Relaxed structures: WMoC

Films of WMoC with (010) faces were cut to different thicknesses. Each has the bulk's composition, and bare surfaces. Indices refer to the conventional cell of the ordered crystal (Pna21). The in-plane lattice was held at the bulk's, and all atoms relaxed.

The (010) surface of WMoC (Pna21), 6.1 Å film, relaxed in PBE (GPAW):
12
Lattice="4.7425 0 0 0 5.2191 0 0 0 17.5496" pbc="T T F"
C 0.021 3.946 6.439
Mo 3.487 2.344 6.728
W 1.26 0.314 6.763
W 1.281 3.043 7.912
Mo 3.443 4.811 7.903
C 4.735 1.318 8.01
C 2.364 3.901 9.54
Mo 1.072 0.409 9.647
W 3.652 2.177 9.637
Mo 1.116 2.875 10.822
W 3.631 4.905 10.786
C 2.392 1.273 11.111

The (010) surface of WMoC (Pna21), 9.1 Å film, relaxed in PBE (GPAW):
18
Lattice="4.7425 0 0 0 5.2191 0 0 0 20.5937" pbc="T T F"
C 0.03 3.932 6.441
Mo 3.484 2.35 6.727
W 1.272 0.283 6.768
W 1.275 3.009 7.946
Mo 3.468 4.815 7.944
C 4.727 1.309 7.966
C 2.372 3.904 9.526
Mo 1.117 0.452 9.573
W 3.597 2.134 9.574
Mo 1.117 3.061 11.021
W 3.597 4.743 11.02
C 2.372 1.294 11.068
W 1.275 0.4 12.648
Mo 3.468 2.206 12.65
C 4.727 3.918 12.628
W 1.272 2.893 13.825
Mo 3.484 4.96 13.867
C 0.03 1.322 14.152

The (010) surface of WMoC (Pna21), 12.2 Å film, relaxed in PBE (GPAW):
24
Lattice="4.7425 0 0 0 5.2191 0 0 0 23.6377" pbc="T T F"
C 0.032 3.942 6.435
Mo 3.491 2.363 6.723
W 1.273 0.289 6.763
Mo 3.477 4.821 7.946
C 4.731 1.316 7.962
W 1.27 3.02 7.95
C 2.374 3.912 9.527
Mo 1.123 0.44 9.566
W 3.599 2.159 9.566
C 2.364 1.303 11.036
Mo 1.16 3.04 11.055
W 3.562 4.783 11.057
W 1.19 0.436 12.581
Mo 3.531 2.179 12.582
C 4.735 3.916 12.601
C 0.002 1.307 14.111
W 1.228 3.06 14.072
Mo 3.495 4.78 14.071
Mo 1.105 0.398 15.692
W 3.641 2.199 15.687
C 2.36 3.903 15.675
Mo 1.12 2.856 16.915
W 3.644 4.93 16.875
C 2.404 1.278 17.203
